Relaxed structures: Bi2Sb2Se3Te3

Films of Bi2Sb2Se3Te3 with (010) faces were cut to different thicknesses. Each has the bulk's composition, and bare surfaces. Indices refer to the conventional cell of the ordered crystal (C2/m). The in-plane lattice was held at the bulk's, and all atoms relaxed.

Bi2Sb2Se3Te3 (C2/m), relaxed in PBEsol (VASP):
{"group": "C2/m", "cell": {"a": 19.958, "b": 4.199, "c": 7.241, "beta": 96.53}, "sites": [["Bi", "4i", 0.0965, 0, 0.6892], ["Sb", "4i", 0.0997, 0.5, 0.1931], ["Se", "2d", 0, 0.5, 0.5], ["Se", "4i", 0.172, 0.5, 0.8926], ["Te", "2a", 0, 0, 0], ["Te", "4i", 0.1902, 0, 0.3777]]}

The (010) surface of Bi2Sb2Se3Te3 (C2/m), 4.2 Å film, relaxed in PBEsol (VASP):
20
Lattice="7.2412 0.0065 0 -2.2899 19.8291 0 0 0 15.1029" pbc="T T F"
Te -1.145 9.915 5.431
Bi 1.7 8.02 5.76
Bi 3.252 11.815 5.76
Te 4.012 6.234 6.012
Te 0.939 13.602 6.012
Se 0.312 6.565 7.465
Sb 5.388 8.087 7.489
Se 2.476 9.918 7.518
Sb -0.437 11.749 7.489
Se 4.639 13.27 7.465
Se 3.621 0.003 7.585
Sb 0.708 1.834 7.614
Se 5.784 3.356 7.638
Se -0.833 16.48 7.638
Sb 4.243 18.002 7.614
Te 2.084 3.687 9.091
Te 2.867 16.148 9.091
Bi 4.397 1.901 9.343
Bi 0.555 17.935 9.343
Te 0 0 9.671

The (010) surface of Bi2Sb2Se3Te3 (C2/m), 6.3 Å film, relaxed in PBEsol (VASP):
30
Lattice="7.2412 0.0065 0 -2.2899 19.8291 0 0 0 17.2058" pbc="T T F"
Te -1.145 9.915 6.442
Se 3.621 0.003 6.619
Sb 0.92 2.116 6.638
Te 3.816 6.33 6.597
Te 1.136 13.505 6.597
Sb 4.031 17.719 6.638
Se 6.071 3.468 6.722
Bi 1.447 7.866 6.712
Bi 3.504 11.97 6.712
Se -1.12 16.368 6.722
Te 0 0 8.603
Bi 4.581 1.691 8.603
Te 2.293 3.716 8.603
Se 0.039 6.416 8.603
Sb 5.096 8.15 8.603
Se 2.476 9.918 8.603
Sb -0.145 11.686 8.603
Se 4.913 13.42 8.603
Te 2.658 16.12 8.603
Bi 0.37 18.145 8.603
Se 6.071 3.468 10.483
Bi 1.447 7.866 10.494
Bi 3.504 11.97 10.494
Se -1.12 16.368 10.483
Se 3.621 0.003 10.587
Sb 0.92 2.116 10.568
Te 3.816 6.33 10.608
Te 1.136 13.505 10.608
Sb 4.031 17.719 10.568
Te -1.145 9.915 10.763

The (010) surface of Bi2Sb2Se3Te3 (C2/m), 8.4 Å film, relaxed in PBEsol (VASP):
40
Lattice="7.2412 0.0065 0 -2.2899 19.8291 0 0 0 19.3087" pbc="T T F"
Te -1.145 9.915 5.674
Te 3.77 6.105 6.005
Bi 1.496 8.016 5.971
Bi 3.456 11.819 5.971
Te 1.181 13.731 6.005
Se 5.811 3.325 7.162
Se -0.859 16.511 7.162
Sb 0.794 1.927 7.251
Sb 4.157 17.909 7.251
Se 3.621 0.003 7.372
Sb 5.096 7.926 7.64
Sb -0.145 11.91 7.64
Se 0.134 6.489 7.669
Se 2.476 9.918 7.742
Se 4.817 13.346 7.669
Bi 4.54 1.928 9.09
Te 2.041 3.633 9.089
Te 2.911 16.203 9.089
Bi 0.411 17.908 9.09
Te 0 0 9.234
Te -1.145 9.915 10.074
Te 4.056 6.288 10.22
Bi 1.556 7.993 10.219
Bi 3.395 11.843 10.219
Te 0.896 13.547 10.22
Se 3.621 0.003 11.566
Se 5.962 3.432 11.64
Se -1.01 16.404 11.64
Sb 1 1.995 11.669
Sb 3.951 17.841 11.669
Se 2.476 9.918 11.937
Se 0.286 6.597 12.146
Sb 5.302 7.994 12.057
Sb -0.351 11.841 12.057
Se 4.666 13.239 12.146
Bi 4.6 1.905 13.338
Te 2.326 3.816 13.303
Te 2.625 16.02 13.303
Bi 0.351 17.931 13.338
Te 0 0 13.635
